Relaxed structures: Zr5Ru4Ni

Films of Zr5Ru4Ni were cut with (110) or (101) faces. Each has the bulk's composition, and bare surfaces. Indices refer to the conventional cell of the ordered crystal (P4/mmm). On the cubic axes of the simpler crystal in which Ni and Ru aren't told apart, (110) is of the type {110} and (101) is of the type {510}. The in-plane lattice was held at the bulk's, and all atoms relaxed.

The (101) surface of Zr5Ru4Ni (P4/mmm), 9.5 Å film, relaxed in r2SCAN:
30
Lattice="16.5693 0 0 0 3.246 0 0 0 21.8508" pbc="T T F"
Ru 0.981 1.623 6.639
Zr 9.275 0 6.833
Ru 4.451 1.623 7.209
Zr 12.511 0 7.386
Zr 15.845 0 7.602
Zr 2.529 0 8.076
Ni 7.983 1.623 8.224
Zr 5.837 0 8.618
Ru 10.775 1.623 8.571
Ru 13.898 1.623 9.038
Ru 0.549 1.623 9.544
Zr 8.906 0 10.04
Ru 3.828 1.623 10.074
Zr 12.105 0 10.566
Zr 15.303 0 10.925
Ni 7.018 1.623 10.925
Zr 1.931 0 11.285
Zr 5.13 0 11.811
Ru 10.208 1.623 11.777
Ru 13.487 1.623 12.307
Ru 0.138 1.623 12.812
Zr 8.199 0 13.232
Ru 3.261 1.623 13.279
Ni 6.053 1.623 13.627
Zr 11.507 0 13.775
Zr 14.76 0 14.249
Zr 1.526 0 14.464
Ru 9.585 1.623 14.642
Zr 4.761 0 15.018
Ru 13.055 1.623 15.212

The (101) surface of Zr5Ru4Ni (P4/mmm), 9.5 Å film, relaxed in PBEsol:
30
Lattice="16.4539 0 0 0 3.2168 0 0 0 21.8508" pbc="T T F"
Ru 1.001 1.608 6.692
Zr 9.276 0 6.838
Ru 4.433 1.608 7.277
Zr 12.454 0 7.379
Zr 15.736 0 7.637
Zr 2.516 0 8.131
Ni 7.917 1.608 8.215
Ru 10.712 1.608 8.566
Zr 5.808 0 8.683
Ru 13.821 1.608 9.047
Ru 0.551 1.608 9.561
Zr 8.855 0 10.015
Ru 3.802 1.608 10.107
Zr 12.03 0 10.541
Zr 15.196 0 10.925
Ni 6.969 1.608 10.925
Zr 1.908 0 11.31
Ru 10.136 1.608 11.744
Zr 5.083 0 11.835
Ru 13.387 1.608 12.29
Ru 0.118 1.608 12.803
Zr 8.13 0 13.168
Ru 3.226 1.608 13.285
Ni 6.021 1.608 13.635
Zr 11.422 0 13.72
Zr 14.656 0 14.214
Zr 1.484 0 14.472
Ru 9.506 1.608 14.574
Zr 4.663 0 15.012
Ru 12.938 1.608 15.159
